Relaxed structures: Nb2Al3

Films of Nb2Al3 with (100) faces were cut to different thicknesses. Each has the bulk's composition, and bare surfaces. Indices refer to the conventional cell of the ordered crystal (C2/m). On the tetragonal axes of the simpler crystal in which Al and Nb aren't told apart, (100) is of the type {210}. The in-plane lattice was held at the bulk's, and all atoms relaxed.

Nb2Al3 (C2/m), relaxed in r2SCAN (VASP):
{"group": "C2/m", "cell": {"a": 9.431, "b": 3.662, "c": 6.483, "beta": 132.43}, "sites": [["Al", "2a", 0, 0, 0], ["Al", "4i", 0.1983, 0, 0.7978], ["Nb", "4i", 0.0957, 0.5, 0.3786]]}

Nb2Al3 (C2/m), relaxed in PBEsol (VASP):
{"group": "C2/m", "cell": {"a": 9.413, "b": 3.634, "c": 6.482, "beta": 132.48}, "sites": [["Al", "2a", 0, 0, 0], ["Al", "4i", 0.1969, 0, 0.7952], ["Nb", "4i", 0.0964, 0.5, 0.3793]]}

The (100) surface of Nb2Al3 (C2/m), 3.5 Å film, relaxed in r2SCAN (VASP):
5
Lattice="6.4836 0 0 0 3.6615 0 0 0 15.7338" pbc="T T F"
Al 0.6 1.831 6.575
Nb 5.213 0 7.256
Al 3.179 1.831 7.867
Nb 1.145 0 8.478
Al 5.758 1.831 9.159

The (100) surface of Nb2Al3 (C2/m), 3.5 Å film, relaxed in PBEsol (VASP):
5
Lattice="6.4819 0 0 0 3.6339 0 0 0 15.7338" pbc="T T F"
Al 0.619 1.817 6.548
Nb 5.237 0 7.263
Al 3.178 1.817 7.867
Nb 1.119 0 8.47
Al 5.737 1.817 9.186

The (100) surface of Nb2Al3 (C2/m), 6.9 Å film, relaxed in r2SCAN (VASP):
10
Lattice="6.4836 0 0 0 3.6615 0 0 0 19.2048" pbc="T T F"
Al 0.47 1.831 6.63
Nb 5.128 0 7.3
Al 3.193 1.831 7.87
Nb 1.266 0 8.518
Al 5.732 1.831 9.335
Al 3.805 0 9.869
Nb 1.788 1.831 10.687
Al 6.344 0 11.335
Nb 4.409 1.831 11.905
Al 2.584 0 12.574

The (100) surface of Nb2Al3 (C2/m), 6.9 Å film, relaxed in PBEsol (VASP):
10
Lattice="6.4819 0 0 0 3.6339 0 0 0 19.2048" pbc="T T F"
Al 0.505 1.817 6.606
Nb 5.167 0 7.32
Al 3.195 1.817 7.831
Nb 1.264 0 8.522
Al 5.739 1.817 9.346
Al 3.796 0 9.859
Nb 1.789 1.817 10.683
Al 6.34 0 11.374
Nb 4.368 1.817 11.885
Al 2.548 0 12.599

The (100) surface of Nb2Al3 (C2/m), 10.4 Å film, relaxed in r2SCAN (VASP):
15
Lattice="6.4836 0 0 0 3.6615 0 0 0 22.6757" pbc="T T F"
Al 0.424 1.831 6.666
Nb 5.063 0 7.287
Al 3.183 1.831 7.881
Nb 1.287 0 8.523
Al 5.742 1.831 9.265
Al 3.794 0 9.916
Nb 1.733 1.831 10.655
Al 6.358 0 11.338
Nb 4.501 1.831 12.021
Al 2.439 0 12.76
Al 0.492 1.831 13.411
Nb 4.946 0 14.153
Al 3.05 1.831 14.795
Nb 1.17 0 15.388
Al 5.809 1.831 16.01

The (100) surface of Nb2Al3 (C2/m), 10.4 Å film, relaxed in PBEsol (VASP):
15
Lattice="6.4819 0 0 0 3.6339 0 0 0 22.6757" pbc="T T F"
Al 0.455 1.817 6.653
Nb 5.094 0 7.308
Al 3.181 1.817 7.848
Nb 1.292 0 8.534
Al 5.752 1.817 9.274
Al 3.787 0 9.919
Nb 1.74 1.817 10.657
Al 6.357 0 11.338
Nb 4.491 1.817 12.019
Al 2.444 0 12.757
Al 0.48 1.817 13.402
Nb 4.94 0 14.141
Al 3.05 1.817 14.828
Nb 1.137 0 15.368
Al 5.777 1.817 16.023
